Relaxed structures: LaZrSi

In LaZrSi, every Zr atom was replaced by Sc, Ti or Ta. Each began in the structure of LaZrSi, and the atoms and the lattice relaxed within its symmetry.

LaZrSi (P4/nmm), relaxed in optB86b-vdW (VASP):
{"group": "P4/nmm", "origin": 2, "cell": {"a": 4.275, "c": 8.015}, "sites": [["La", "2c", 0.25, 0.25, 0.6421], ["Si", "2c", 0.25, 0.25, 0.2323], ["Zr", "2a", 0.25, 0.75, 0]]}

LaZrSi (P4/nmm), relaxed in LAK (VASP):
{"group": "P4/nmm", "origin": 2, "cell": {"a": 4.365, "c": 8.247}, "sites": [["La", "2c", 0.25, 0.25, 0.6474], ["Si", "2c", 0.25, 0.25, 0.229], ["Zr", "2a", 0.25, 0.75, 0]]}

LaZrSi (P4/nmm), relaxed in mBEEF (VASP):
{"group": "P4/nmm", "origin": 2, "cell": {"a": 4.295, "c": 8.043}, "sites": [["La", "2c", 0.25, 0.25, 0.6454], ["Si", "2c", 0.25, 0.25, 0.2307], ["Zr", "2a", 0.25, 0.75, 0]]}

LaScSi (P4/nmm), relaxed in r2SCAN (our DFT code):
{"group": "P4/nmm", "origin": 2, "cell": {"a": 4.367, "c": 7.977}, "sites": [["La", "2c", 0.25, 0.25, 0.6455], ["Sc", "2a", 0.25, 0.75, 0], ["Si", "2c", 0.25, 0.25, 0.2262]]}

LaScSi (P4/nmm), relaxed in PBEsol (our DFT code):
{"group": "P4/nmm", "origin": 2, "cell": {"a": 4.323, "c": 7.772}, "sites": [["La", "2c", 0.25, 0.25, 0.6461], ["Sc", "2a", 0.25, 0.75, 0], ["Si", "2c", 0.25, 0.25, 0.2282]]}

LaScSi (P4/nmm), relaxed in optB86b-vdW (VASP):
{"group": "P4/nmm", "origin": 2, "cell": {"a": 4.344, "c": 7.834}, "sites": [["La", "2c", 0.25, 0.25, 0.6457], ["Sc", "2a", 0.25, 0.75, 0], ["Si", "2c", 0.25, 0.25, 0.2278]]}

LaScSi (P4/nmm), relaxed in LAK (VASP):
{"group": "P4/nmm", "origin": 2, "cell": {"a": 4.347, "c": 8.348}, "sites": [["La", "2c", 0.25, 0.25, 0.6496], ["Sc", "2a", 0.25, 0.75, 0], ["Si", "2c", 0.25, 0.25, 0.2269]]}

LaScSi (P4/nmm), relaxed in mBEEF (VASP):
{"group": "P4/nmm", "origin": 2, "cell": {"a": 4.311, "c": 8.159}, "sites": [["La", "2c", 0.25, 0.25, 0.6459], ["Sc", "2a", 0.25, 0.75, 0], ["Si", "2c", 0.25, 0.25, 0.2303]]}

LaTiSi (P4/nmm), relaxed in PBEsol (our DFT code):
{"group": "P4/nmm", "origin": 2, "cell": {"a": 4.097, "c": 7.766}, "sites": [["La", "2c", 0.25, 0.25, 0.6476], ["Si", "2c", 0.25, 0.25, 0.2133], ["Ti", "2a", 0.25, 0.75, 0]]}

LaTiSi (P4/nmm), relaxed in optB86b-vdW (VASP):
{"group": "P4/nmm", "origin": 2, "cell": {"a": 4.13, "c": 7.796}, "sites": [["La", "2c", 0.25, 0.25, 0.6474], ["Si", "2c", 0.25, 0.25, 0.2134], ["Ti", "2a", 0.25, 0.75, 0]]}

LaTiSi (P4/nmm), relaxed in LAK (VASP):
{"group": "P4/nmm", "origin": 2, "cell": {"a": 4.19, "c": 8.101}, "sites": [["La", "2c", 0.25, 0.25, 0.6548], ["Si", "2c", 0.25, 0.25, 0.208], ["Ti", "2a", 0.25, 0.75, 0]]}

LaTiSi (P4/nmm), relaxed in mBEEF (VASP):
{"group": "P4/nmm", "origin": 2, "cell": {"a": 4.15, "c": 7.807}, "sites": [["La", "2c", 0.25, 0.25, 0.652], ["Si", "2c", 0.25, 0.25, 0.2116], ["Ti", "2a", 0.25, 0.75, 0]]}

LaTaSi (P4/nmm), relaxed in PBEsol (our DFT code):
{"group": "P4/nmm", "origin": 2, "cell": {"a": 4.008, "c": 8.283}, "sites": [["La", "2c", 0.25, 0.25, 0.6476], ["Si", "2c", 0.25, 0.25, 0.2154], ["Ta", "2a", 0.25, 0.75, 0]]}

LaTaSi (P4/nmm), relaxed in optB86b-vdW (VASP):
{"group": "P4/nmm", "origin": 2, "cell": {"a": 4.037, "c": 8.312}, "sites": [["La", "2c", 0.25, 0.25, 0.6476], ["Si", "2c", 0.25, 0.25, 0.216], ["Ta", "2a", 0.25, 0.75, 0]]}

LaTaSi (P4/nmm), relaxed in LAK (VASP):
{"group": "P4/nmm", "origin": 2, "cell": {"a": 4.108, "c": 8.542}, "sites": [["La", "2c", 0.25, 0.25, 0.656], ["Si", "2c", 0.25, 0.25, 0.2082], ["Ta", "2a", 0.25, 0.75, 0]]}

LaTaSi (P4/nmm), relaxed in mBEEF (VASP):
{"group": "P4/nmm", "origin": 2, "cell": {"a": 4.009, "c": 8.402}, "sites": [["La", "2c", 0.25, 0.25, 0.6537], ["Si", "2c", 0.25, 0.25, 0.2103], ["Ta", "2a", 0.25, 0.75, 0]]}

LaTaSi (P4/nmm), held on the lattice of LaZrSi, relaxed in r2SCAN (our DFT code):
{"group": "P4/nmm", "origin": 2, "cell": {"a": 4.32, "c": 8.078}, "sites": [["La", "2c", 0.25, 0.25, 0.6612], ["Si", "2c", 0.25, 0.25, 0.209], ["Ta", "2a", 0.25, 0.75, 0]]}

LaTaSi (P4/nmm), held on the lattice of LaZrSi, relaxed in PBEsol (our DFT code):
{"group": "P4/nmm", "origin": 2, "cell": {"a": 4.246, "c": 7.961}, "sites": [["La", "2c", 0.25, 0.25, 0.6546], ["Si", "2c", 0.25, 0.25, 0.2136], ["Ta", "2a", 0.25, 0.75, 0]]}

LaTaSi (P4/nmm), held on the lattice of LaZrSi, relaxed in optB86b-vdW (VASP):
{"group": "P4/nmm", "origin": 2, "cell": {"a": 4.275, "c": 8.014}, "sites": [["La", "2c", 0.25, 0.25, 0.6549], ["Si", "2c", 0.25, 0.25, 0.2147], ["Ta", "2a", 0.25, 0.75, 0]]}

LaTaSi (P4/nmm), held on the lattice of LaZrSi, relaxed in LAK (VASP):
{"group": "P4/nmm", "origin": 2, "cell": {"a": 4.363, "c": 8.246}, "sites": [["La", "2c", 0.25, 0.25, 0.6638], ["Si", "2c", 0.25, 0.25, 0.2074], ["Ta", "2a", 0.25, 0.75, 0]]}

LaTaSi (P4/nmm), held on the lattice of LaZrSi, relaxed in mBEEF (VASP):
{"group": "P4/nmm", "origin": 2, "cell": {"a": 4.295, "c": 8.043}, "sites": [["La", "2c", 0.25, 0.25, 0.6653], ["Si", "2c", 0.25, 0.25, 0.2079], ["Ta", "2a", 0.25, 0.75, 0]]}
